Relaxed structures: ScLuO3

In ScLuO3, every Lu atom was replaced by Al, Ti or Y. Each began in the structure of ScLuO3, and the atoms and the lattice relaxed within its symmetry.

ScYO3 (R-3c), held on the lattice of ScLuO3, relaxed in PBEsol (VASP) (doubtful):
{"group": "R-3c", "cell": {"a": 5.595, "c": 14.294}, "sites": [["O", "18e", 0, 0.3461, 0.75], ["Sc", "6a", 0, 0, 0.25], ["Y", "6b", 0, 0, 0]]}
